Relaxed structures: Mg5ZnO6

In Mg5ZnO6, one Zn atom in 4 was replaced by Al, Ga or Ag. All runs used one cell of 48 atoms, in which the atoms and the lattice relaxed.

Mg5ZnO6 (P4/mmm), relaxed in r2SCAN+rVV10:
{"group": "P4/mmm", "cell": {"a": 2.975, "c": 12.618}, "sites": [["Mg", "1c", 0.5, 0.5, 0], ["Mg", "2g", 0, 0, 0.1658], ["Mg", "2h", 0.5, 0.5, 0.3333], ["O", "1a", 0, 0, 0], ["O", "1d", 0.5, 0.5, 0.5], ["O", "2g", 0, 0, 0.3313], ["O", "2h", 0.5, 0.5, 0.1662], ["Zn", "1b", 0, 0, 0.5]]}

Al substituting for Zn in Mg5ZnO6 (P4/mmm), 1 in 4, relaxed in r2SCAN:
{"group": "I4/mmm", "cell": {"a": 5.981, "c": 25.299}, "sites": [["Al", "2a", 0, 0, 0], ["Mg", "4e", 0, 0, 0.1671], ["Mg", "4e", 0, 0, 0.3325], ["Mg", "8f", 0.25, 0.25, 0.25], ["Mg", "8g", 0, 0.5, 0.1673], ["Mg", "16m", 0.2495, 0.2495, 0.4165], ["O", "4d", 0, 0.5, 0.25], ["O", "4e", 0, 0, 0.0807], ["O", "4e", 0, 0, 0.2502], ["O", "4e", 0, 0, 0.4148], ["O", "8g", 0, 0.5, 0.0851], ["O", "8h", 0.2255, 0.2255, 0], ["O", "16m", 0.2489, 0.2489, 0.167], ["Zn", "2b", 0, 0, 0.5], ["Zn", "4c", 0, 0.5, 0]]}

Al substituting for Zn in Mg5ZnO6 (P4/mmm), 1 in 4, relaxed in PBEsol:
{"group": "I4/mmm", "cell": {"a": 5.994, "c": 25.334}, "sites": [["Al", "2a", 0, 0, 0], ["Mg", "4e", 0, 0, 0.167], ["Mg", "4e", 0, 0, 0.3326], ["Mg", "8f", 0.25, 0.25, 0.25], ["Mg", "8g", 0, 0.5, 0.1672], ["Mg", "16m", 0.2495, 0.2495, 0.4167], ["O", "4d", 0, 0.5, 0.25], ["O", "4e", 0, 0, 0.0804], ["O", "4e", 0, 0, 0.2502], ["O", "4e", 0, 0, 0.4156], ["O", "8g", 0, 0.5, 0.085], ["O", "8h", 0.2266, 0.2266, 0], ["O", "16m", 0.249, 0.249, 0.1668], ["Zn", "2b", 0, 0, 0.5], ["Zn", "4c", 0, 0.5, 0]]}

Al substituting for Zn in Mg5ZnO6 (P4/mmm), 1 in 4, relaxed in r2SCAN+rVV10:
{"group": "I4/mmm", "cell": {"a": 5.968, "c": 25.243}, "sites": [["Al", "2a", 0, 0, 0], ["Mg", "4e", 0, 0, 0.167], ["Mg", "4e", 0, 0, 0.3325], ["Mg", "8f", 0.25, 0.25, 0.25], ["Mg", "8g", 0, 0.5, 0.1672], ["Mg", "16m", 0.2494, 0.2494, 0.4165], ["O", "4d", 0, 0.5, 0.25], ["O", "4e", 0, 0, 0.0807], ["O", "4e", 0, 0, 0.2502], ["O", "4e", 0, 0, 0.4148], ["O", "8g", 0, 0.5, 0.0851], ["O", "8h", 0.2258, 0.2258, 0], ["O", "16m", 0.2489, 0.2489, 0.167], ["Zn", "2b", 0, 0, 0.5], ["Zn", "4c", 0, 0.5, 0]]}

Ga substituting for Zn in Mg5ZnO6 (P4/mmm), 1 in 4, relaxed in r2SCAN:
{"group": "I4/mmm", "cell": {"a": 5.982, "c": 25.428}, "sites": [["Ga", "2a", 0, 0, 0], ["Mg", "4e", 0, 0, 0.1678], ["Mg", "4e", 0, 0, 0.3321], ["Mg", "8f", 0.25, 0.25, 0.25], ["Mg", "8g", 0, 0.5, 0.1676], ["Mg", "16m", 0.2488, 0.2488, 0.4156], ["O", "4d", 0, 0.5, 0.25], ["O", "4e", 0, 0, 0.0841], ["O", "4e", 0, 0, 0.2501], ["O", "4e", 0, 0, 0.4143], ["O", "8g", 0, 0.5, 0.0853], ["O", "8h", 0.241, 0.241, 0], ["O", "16m", 0.2496, 0.2496, 0.1674], ["Zn", "2b", 0, 0, 0.5], ["Zn", "4c", 0, 0.5, 0]]}

Ga substituting for Zn in Mg5ZnO6 (P4/mmm), 1 in 4, relaxed in PBEsol:
{"group": "I4/mmm", "cell": {"a": 5.994, "c": 25.457}, "sites": [["Ga", "2a", 0, 0, 0], ["Mg", "4e", 0, 0, 0.1677], ["Mg", "4e", 0, 0, 0.3322], ["Mg", "8f", 0.25, 0.25, 0.25], ["Mg", "8g", 0, 0.5, 0.1675], ["Mg", "16m", 0.2488, 0.2488, 0.4159], ["O", "4d", 0, 0.5, 0.25], ["O", "4e", 0, 0, 0.0838], ["O", "4e", 0, 0, 0.2501], ["O", "4e", 0, 0, 0.4147], ["O", "8g", 0, 0.5, 0.085], ["O", "8h", 0.2414, 0.2414, 0], ["O", "16m", 0.2496, 0.2496, 0.1673], ["Zn", "2b", 0, 0, 0.5], ["Zn", "4c", 0, 0.5, 0]]}

Ga substituting for Zn in Mg5ZnO6 (P4/mmm), 1 in 4, relaxed in r2SCAN+rVV10:
{"group": "I4/mmm", "cell": {"a": 5.969, "c": 25.367}, "sites": [["Ga", "2a", 0, 0, 0], ["Mg", "4e", 0, 0, 0.1677], ["Mg", "4e", 0, 0, 0.3322], ["Mg", "8f", 0.25, 0.25, 0.25], ["Mg", "8g", 0, 0.5, 0.1676], ["Mg", "16m", 0.2488, 0.2488, 0.4157], ["O", "4d", 0, 0.5, 0.25], ["O", "4e", 0, 0, 0.0841], ["O", "4e", 0, 0, 0.2501], ["O", "4e", 0, 0, 0.4143], ["O", "8g", 0, 0.5, 0.0852], ["O", "8h", 0.2413, 0.2413, 0], ["O", "16m", 0.2496, 0.2496, 0.1674], ["Zn", "2b", 0, 0, 0.5], ["Zn", "4c", 0, 0.5, 0]]}

Ag substituting for Zn in Mg5ZnO6 (P4/mmm), 1 in 4, spin-polarized, relaxed in r2SCAN:
{"group": "I4/mmm", "cell": {"a": 5.986, "c": 25.49}, "sites": [["Ag", "2a", 0, 0, 0], ["Mg", "4e", 0, 0, 0.1685], ["Mg", "4e", 0, 0, 0.332], ["Mg", "8f", 0.25, 0.25, 0.25], ["Mg", "8g", 0, 0.5, 0.1677], ["Mg", "16m", 0.2485, 0.2485, 0.4154], ["O", "4d", 0, 0.5, 0.25], ["O", "4e", 0, 0, 0.0886], ["O", "4e", 0, 0, 0.25], ["O", "4e", 0, 0, 0.413], ["O", "8g", 0, 0.5, 0.0844], ["O", "8h", 0.2352, 0.2352, 0.5], ["O", "16m", 0.2498, 0.2498, 0.3323], ["Zn", "2b", 0, 0, 0.5], ["Zn", "4c", 0, 0.5, 0]]}

Ag substituting for Zn in Mg5ZnO6 (P4/mmm), 1 in 4, spin-polarized, relaxed in PBEsol:
{"group": "I4/mmm", "cell": {"a": 5.99, "c": 25.562}, "sites": [["Ag", "2a", 0, 0, 0], ["Mg", "4e", 0, 0, 0.1685], ["Mg", "4e", 0, 0, 0.3321], ["Mg", "8f", 0.25, 0.25, 0.25], ["Mg", "8g", 0, 0.5, 0.1677], ["Mg", "16m", 0.249, 0.249, 0.4155], ["O", "4d", 0, 0.5, 0.25], ["O", "4e", 0, 0, 0.0889], ["O", "4e", 0, 0, 0.25], ["O", "4e", 0, 0, 0.4133], ["O", "8g", 0, 0.5, 0.0842], ["O", "8h", 0.2362, 0.2362, 0.5], ["O", "16m", 0.2497, 0.2497, 0.3323], ["Zn", "2b", 0, 0, 0.5], ["Zn", "4c", 0, 0.5, 0]]}

Ag substituting for Zn in Mg5ZnO6 (P4/mmm), 1 in 4, spin-polarized, relaxed in r2SCAN+rVV10:
{"group": "I4/mmm", "cell": {"a": 5.973, "c": 25.424}, "sites": [["Ag", "2a", 0, 0, 0], ["Mg", "4e", 0, 0, 0.1685], ["Mg", "4e", 0, 0, 0.332], ["Mg", "8f", 0.25, 0.25, 0.25], ["Mg", "8g", 0, 0.5, 0.1677], ["Mg", "16m", 0.2486, 0.2486, 0.4154], ["O", "4d", 0, 0.5, 0.25], ["O", "4e", 0, 0, 0.0885], ["O", "4e", 0, 0, 0.25], ["O", "4e", 0, 0, 0.4131], ["O", "8g", 0, 0.5, 0.0843], ["O", "8h", 0.2353, 0.2353, 0.5], ["O", "16m", 0.2498, 0.2498, 0.3323], ["Zn", "2b", 0, 0, 0.5], ["Zn", "4c", 0, 0.5, 0]]}
